Zr2CuB2 (Cmmm)

Zr2CuB2 was derived from Ti2CuB2 (Cmmm) by replacing Ti by Zr.

Structure relaxed by r2SCAN in our DFT code. Relaxed separately: PBEsol (our DFT code).

Computing times, on virtual CPUs of a shared AMD EPYC server
Method | k-points | One run
r2SCAN (our DFT code) | 13×13×11 | 1.7 min on 1 CPU
PBEsol (our DFT code) | 13×13×11 | 58 s on 1 CPU
TPSS (VASP) | 13×13×11 | not given
TM (VASP) | 13×13×11 | not given
HSE06 (our DFT code) | 11×11×9 | 56 s on 6 CPUs
HSE12s (our DFT code) | 11×11×9 | 48 s on 6 CPUs
One run is the wall time to compute the 5-atom cell from scratch, at fixed geometry with those k-points, plus any analysis of its bands, orbitals and charges, which differs between methods.

The plasma energy is the unscreened one, from the bands' slopes on the Fermi surface, which was sampled on a fine grid of its own, and not on the k-mesh. It is not the plasmon's energy, which is shifted by transitions between bands. Among metals that have been measured, Drude fits to optical data mostly come within 10% of such values for simple and noble metals. They are up to about 40% lower for transition metals and their compounds, and lower still for strongly correlated ones. The mean over directions is a root mean square. The resistivity is only the part that phonons cause in a perfect, ordered crystal, by the Boltzmann equation with harmonic phonons and no thermal expansion. In tests, half of 74 compounds measured 1.1 to 2 times r2SCAN's value, or 1.2 to 2.1 times PBEsol's, in part from their defects. A quarter measured more, carbides often several times as much, and a few about a third less than was computed. The mean over directions is the inverse of the mean conductivity, and is near a polycrystal's value.

Method | Formation energy (eV/atom) | Volume per atom (Å³) | Resistivity from phonons at 300 K (mean over directions), in μΩ cm | Drude plasma energy (mean over directions), in eV
r2SCAN | −0.655 | 13.20 | 27.2 | 4.27
PBEsol | −0.655 | 12.87 | 25.2 | 4.17

It has no band gap in r2SCAN. It has none in HSE06 or HSE12s either.

At 0 K, r2SCAN finds no imaginary vibration in a supercell of 500 atoms, though the machine-learned potential PET-OMAD-S finds it unstable, with imaginary vibration in a supercell of 80 atoms (down to 54i cm⁻¹).

The crystal is orthorhombic (Cmmm). Its primitive cell in extended XYZ format, in Å:
5
Lattice="1.5808 -5.945 0 1.5808 5.945 0 0 0 3.5126" pbc="T T T"
B 1.581 -2.563 1.756
B 1.581 2.563 1.756
Zr 1.581 -4.328 0
Zr 1.581 4.328 0
Cu 1.581 0 1.756